Relaxed structures: Zr2TiSe3Te3

In Zr2TiSe3Te3, one Se atom in 9 (next to 3 Zr) was replaced by Br or Bi. All runs used one cell of 27 atoms, in which the atoms and the lattice relaxed.

Zr2TiSe3Te3 (Cm), relaxed in r2SCAN+D3(BJ):
{"group": "Cm", "cell": {"a": 14.382, "b": 3.808, "c": 9.434, "beta": 108.26}, "sites": [["Se", "2a", 0.0406, 0, 0.3013], ["Se", "2a", 0.1392, 0.5, 0.04], ["Se", "2a", 0.4729, 0.5, 0.7078], ["Te", "2a", 0.1789, 0.5, 0.625], ["Te", "2a", 0.3128, 0, 0.3522], ["Te", "2a", 0.3483, 0, 0.9788], ["Ti", "2a", 0.164, 0.5, 0.3231], ["Zr", "2a", 0.0057, 0, 0.0062], ["Zr", "2a", 0.3376, 0, 0.6655]]}

Zr2TiSe3Te3 (Cm), relaxed in rVV10:
{"group": "Cm", "cell": {"a": 14.45, "b": 3.843, "c": 9.494, "beta": 107.9}, "sites": [["Se", "2a", 0.0388, 0, 0.3026], ["Se", "2a", 0.1407, 0.5, 0.0385], ["Se", "2a", 0.4743, 0.5, 0.7061], ["Te", "2a", 0.1777, 0.5, 0.6272], ["Te", "2a", 0.3142, 0, 0.3514], ["Te", "2a", 0.3472, 0, 0.9801], ["Ti", "2a", 0.1633, 0.5, 0.3231], ["Zr", "2a", 0.006, 0, 0.0057], ["Zr", "2a", 0.3377, 0, 0.6654]]}

Zr2TiSe3Te3 (Cm), relaxed in HSE06+D3(BJ):
{"group": "Cm", "cell": {"a": 13.861, "b": 3.728, "c": 9.096, "beta": 106.92}, "sites": [["Se", "2a", 0.036, 0, 0.3068], ["Se", "2a", 0.1438, 0.5, 0.0357], ["Se", "2a", 0.4772, 0.5, 0.701], ["Te", "2a", 0.1754, 0.5, 0.6311], ["Te", "2a", 0.3155, 0, 0.3469], ["Te", "2a", 0.345, 0, 0.9834], ["Ti", "2a", 0.1637, 0.5, 0.3243], ["Zr", "2a", 0.0058, 0, 0.0052], ["Zr", "2a", 0.3375, 0, 0.6655]]}

Br substituting for Se (next to 3 Zr) in Zr2TiSe3Te3 (Cm), 1 in 9, relaxed in r2SCAN+D3(BJ):
27
Lattice="-7.2172 -5.725 0.1322 -7.2172 5.725 0.1322 2.8322 0 -9.0107" pbc="T T T"
Te -2.275 -3.802 -8.718
Te -2.275 -0.015 -8.718
Te -2.271 3.817 -8.722
Br -4.851 -1.908 -6.234
Se -4.817 1.885 -6.247
Se -12.034 0.024 -6.115
Zr -2.892 0.083 -5.884
Zr -3.027 3.817 -5.907
Zr -10.109 1.825 -5.752
Te -0.825 -1.908 -5.596
Te -0.81 1.94 -5.577
Te -8.027 -0.032 -5.445
Te -3.516 -0.011 -3.097
Te -10.746 -1.908 -2.951
Te -10.733 1.92 -2.965
Ti -1.495 1.892 -2.85
Ti -8.712 0.017 -2.718
Se 0.265 0.005 -2.704
Ti -8.65 3.817 -2.722
Se -6.957 -1.908 -2.612
Se -6.953 1.903 -2.572
Se -9.117 -3.807 -0.177
Se -9.117 -0.01 -0.177
Se -9.108 3.817 -0.189
Zr -7.275 -1.908 -0.057
Zr -0.058 0.001 -0.06
Zr -7.275 1.907 0.072

Br substituting for Se (next to 3 Zr) in Zr2TiSe3Te3 (Cm), 1 in 9, relaxed in rVV10:
27
Lattice="-7.2509 -5.7761 0.107 -7.2509 5.7761 0.107 2.8128 0 -9.0726" pbc="T T T"
Te -2.298 -3.835 -8.809
Te -2.298 -0.016 -8.809
Te -2.291 3.851 -8.812
Br -4.914 -1.925 -6.288
Se -4.888 1.903 -6.299
Se -12.138 0.022 -6.192
Zr -3.068 3.851 -5.966
Zr -2.927 0.085 -5.939
Zr -10.178 1.84 -5.832
Te -0.824 -1.925 -5.663
Te -0.809 1.957 -5.643
Te -8.06 -0.031 -5.536
Te -3.568 -0.012 -3.125
Te -10.833 -1.925 -3.005
Te -10.819 1.937 -3.018
Ti -1.509 1.908 -2.878
Ti -8.76 0.017 -2.771
Ti -8.689 3.851 -2.771
Se -6.972 -1.925 -2.671
Se 0.286 0.004 -2.738
Se -6.965 1.921 -2.631
Se -9.188 -3.843 -0.197
Se -9.188 -0.008 -0.197
Se -9.177 3.851 -0.208
Zr -7.316 -1.925 -0.083
Zr -0.064 0.003 -0.058
Zr -7.315 1.923 0.049

Br substituting for Se (next to 3 Zr) in Zr2TiSe3Te3 (Cm), 1 in 9, relaxed in HSE06+D3(BJ):
27
Lattice="-6.9648 -5.5961 0.0558 -6.9648 5.5961 0.0558 2.6432 0 -8.7145" pbc="T T T"
Te -2.222 -3.718 -8.528
Te -2.222 -0.013 -8.528
Te -2.219 3.731 -8.527
Se -4.792 1.843 -6.052
Br -4.807 -1.865 -6.043
Se -11.756 0.022 -5.997
Zr -2.976 3.731 -5.763
Zr -2.859 0.071 -5.744
Zr -9.823 1.795 -5.688
Te -0.784 -1.865 -5.491
Te -0.775 1.89 -5.471
Te -7.74 -0.025 -5.415
Te -3.478 -0.009 -2.994
Te -10.454 -1.865 -2.926
Te -10.443 1.874 -2.938
Ti -1.462 1.854 -2.789
Ti -8.427 0.011 -2.733
Se 0.303 0.004 -2.67
Ti -8.376 3.731 -2.737
Se -6.666 -1.865 -2.645
Se -6.661 1.861 -2.614
Se -8.878 -3.722 -0.225
Se -8.878 -0.009 -0.225
Se -8.869 3.731 -0.238
Zr -7.021 -1.865 -0.1
Zr -0.059 0.002 -0.049
Zr -7.024 1.863 0.007

Bi substituting for Se (next to 3 Zr) in Zr2TiSe3Te3 (Cm), 1 in 9, relaxed in r2SCAN+D3(BJ):
27
Lattice="-7.2086 -5.7262 0.0802 -7.2086 5.7262 0.0802 2.7649 0 -8.9484" pbc="T T T"
Te -2.332 -3.807 -8.729
Te -2.332 -0.01 -8.729
Te -2.319 3.817 -8.725
Se -12.063 0.004 -6.168
Se -4.855 1.905 -6.248
Bi -5.198 -1.909 -6.031
Zr -2.962 0.039 -5.911
Zr -3.043 3.817 -5.912
Zr -10.171 1.87 -5.83
Te -0.848 -1.909 -5.594
Te -0.841 1.932 -5.586
Te -8.05 -0.024 -5.506
Te -3.504 -0.009 -3.086
Te -10.711 -1.909 -3.009
Te -10.712 1.917 -3.006
Ti -8.665 -3.822 -2.782
Ti -8.665 0.004 -2.782
Ti -8.649 3.817 -2.789
Se -6.94 -1.909 -2.653
Se 0.27 0.002 -2.708
Se -6.939 1.907 -2.628
Se -9.107 -3.832 -0.241
Se -9.107 0.014 -0.241
Se -9.098 3.817 -0.247
Zr -0.064 -0.003 -0.057
Zr -7.275 -1.909 -0.039
Zr -7.272 1.912 0.023

Bi substituting for Se (next to 3 Zr) in Zr2TiSe3Te3 (Cm), 1 in 9, relaxed in rVV10:
27
Lattice="-7.2754 -5.783 0.0759 -7.2754 5.783 0.0759 2.7844 0 -9.0185" pbc="T T T"
Te -2.346 -3.845 -8.815
Te -2.346 -0.01 -8.815
Te -2.336 3.855 -8.805
Se -4.922 1.918 -6.286
Se -12.197 0.01 -6.21
Bi -5.258 -1.928 -6.062
Zr -2.981 0.045 -5.965
Zr -3.087 3.855 -5.963
Zr -10.256 1.883 -5.889
Te -0.839 -1.928 -5.658
Te -8.117 -0.024 -5.567
Te -0.842 1.951 -5.643
Te -3.556 -0.011 -3.11
Te -10.831 -1.928 -3.032
Te -10.831 1.939 -3.034
Ti -8.75 -3.861 -2.806
Ti -8.75 0.005 -2.806
Ti -8.72 3.855 -2.815
Se -6.985 -1.928 -2.694
Se 0.291 0.004 -2.74
Se -6.985 1.924 -2.664
Se -9.21 -3.867 -0.228
Se -9.21 0.011 -0.228
Se -9.203 3.855 -0.241
Zr -7.342 -1.928 -0.057
Zr -0.07 -0.003 -0.057
Zr -7.345 1.931 0.019

Bi substituting for Se (next to 3 Zr) in Zr2TiSe3Te3 (Cm), 1 in 9, relaxed in HSE06+D3(BJ):
27
Lattice="-6.9596 -5.5939 0.0179 -6.9596 5.5939 0.0179 2.5953 0 -8.6619" pbc="T T T"
Te -2.261 -3.725 -8.535
Te -2.261 -0.004 -8.535
Te -2.258 3.729 -8.514
Se -11.782 0.011 -6.027
Se -4.822 1.854 -6.045
Bi -5.109 -1.865 -5.851
Zr -2.905 0.035 -5.765
Zr -2.999 3.729 -5.755
Zr -9.864 1.83 -5.748
Te -0.794 -1.865 -5.489
Te -7.763 -0.019 -5.457
Te -0.803 1.884 -5.475
Te -10.426 -1.865 -2.961
Te -3.458 -0.006 -2.985
Te -10.417 1.871 -2.967
Ti -8.394 -3.733 -2.78
Ti -8.394 0.004 -2.78
Ti -8.364 3.729 -2.786
Se -6.644 -1.865 -2.685
Se 0.314 0.003 -2.67
Se -6.646 1.862 -2.652
Se -8.871 -3.737 -0.271
Se -8.871 0.008 -0.271
Se -8.864 3.729 -0.28
Zr -7.021 -1.865 -0.104
Zr -0.065 0 -0.045
Zr -7.025 1.865 -0.028
